Crystal record: KNaO8I2 (R-3m)

This crystal was built from CsNaO8I2 (R-3m; itself made from CsKO8Cl2 by substitution) by replacing Cs by K.

We optimised the atoms and lattice with plane-wave PBEsol in VASP, keeping the symmetry. We then ran the hybrid PBE0@PBE (GPAW) on the result. For comparison we relaxed it with the machine-learned potential SevenNet-l3i5+D3(BJ).

Computing times, on virtual CPUs of a shared server
Method | k-points | One run
PBEsol (VASP) | 5×5×5 | not given
mBJ (VASP) | 5×5×5 | not given
PBE0@PBE (GPAW) | 3×3×3 | 6.3 min on 4 CPUs
SevenNet-l3i5+D3(BJ) | n/a | 1.2 s on 1 CPU
One run is the wall time to compute the 12-atom cell from scratch, at fixed geometry with those k-points, plus any analysis of its bands, orbitals and charges, which differs between methods.

A machine-learned potential finds that this structure, once disturbed, distorts and gains at least 10 meV per atom. Spin-orbit coupling is left out of the properties listed below, though the crystal holds I. The formation energy's elemental references include the I2 molecule.

The crystal is trigonal (R-3m). Its primitive cell in fractional coordinates:
a, b, c = 5.965, 5.965, 7.472 Å; α, β, γ = 113.53°, 113.53°, 60°
O 0.572 0.08 0.7321
O 0.3627 0.3627 0.0882
O 0.428 0.92 0.2679
O 0.08 0.08 0.7321
O 0.92 0.92 0.2679
O 0.92 0.428 0.2679
O 0.6373 0.6373 0.9118
O 0.08 0.572 0.7321
Na 0 0 0
I 0.7271 0.7271 0.1814
I 0.2729 0.2729 0.8186
K 0.5 0.5 0.5

Property | PBEsol | PBE0@PBE | SevenNet-l3i5+D3(BJ)
Band gap (eV) | 2.17 | 5.07 | n/a
Formation energy (eV/atom) | −0.747 | n/a | −0.775
Volume per atom (Å³) | 17.03 | n/a | 16.88
Harmonic-mean electron mass (m_e) | 0.593 | n/a | n/a

In PBEsol the gap is nearly direct; the valence edge is mainly O p; the conduction edge is mainly O p. In GPAW, PBEsol gives a formation energy of −0.540 eV/atom. mBJ in the program VASP disagrees on the harmonic-mean electron mass, giving 1.032 m_e.

At 0 K, PBEsol finds it unstable against strain.